Relaxed structures: Si5C4Ge

In Si5C4Ge, every Si atom was replaced by Sn or Pb. Each began in the structure of Si5C4Ge, and the atoms and the lattice relaxed within its symmetry.

Si5C4Ge (R3m), unstable to distortion according to a learned potential, relaxed in rev-vdW-DF2 (VASP):
{"group": "R3m", "cell": {"a": 3.058, "c": 46.629}, "sites": [["C", "3a", 0, 0, 0.2188], ["C", "3a", 0, 0, 0.3815], ["C", "3a", 0, 0, 0.6063], ["C", "3a", 0, 0, 0.9939], ["Ge", "3a", 0, 0, 0.7826], ["Si", "3a", 0, 0, 0.1779], ["Si", "3a", 0, 0, 0.341], ["Si", "3a", 0, 0, 0.5657], ["Si", "3a", 0, 0, 0.7287], ["Si", "3a", 0, 0, 0.9534]]}

Sn5C4Ge (R3m), relaxed in rev-vdW-DF2 (VASP):
{"group": "R3m", "cell": {"a": 3.67, "c": 47.286}, "sites": [["C", "3a", 0, 0, 0.0027], ["C", "3a", 0, 0, 0.3976], ["C", "3a", 0, 0, 0.6077], ["C", "3a", 0, 0, 0.7924], ["Ge", "3a", 0, 0, 0.2029], ["Sn", "3a", 0, 0, 0.0494], ["Sn", "3a", 0, 0, 0.2597], ["Sn", "3a", 0, 0, 0.4441], ["Sn", "3a", 0, 0, 0.6546], ["Sn", "3a", 0, 0, 0.839]]}

Pb5C4Ge (R3m), unstable to distortion according to a learned potential, relaxed in rev-vdW-DF2 (VASP):
{"group": "R3m", "cell": {"a": 3.86, "c": 49.73}, "sites": [["C", "3a", 0, 0, 0.2071], ["C", "3a", 0, 0, 0.3924], ["C", "3a", 0, 0, 0.6024], ["C", "3a", 0, 0, 0.9973], ["Ge", "3a", 0, 0, 0.7974], ["Pb", "3a", 0, 0, 0.1612], ["Pb", "3a", 0, 0, 0.3453], ["Pb", "3a", 0, 0, 0.5559], ["Pb", "3a", 0, 0, 0.7403], ["Pb", "3a", 0, 0, 0.9506]]}
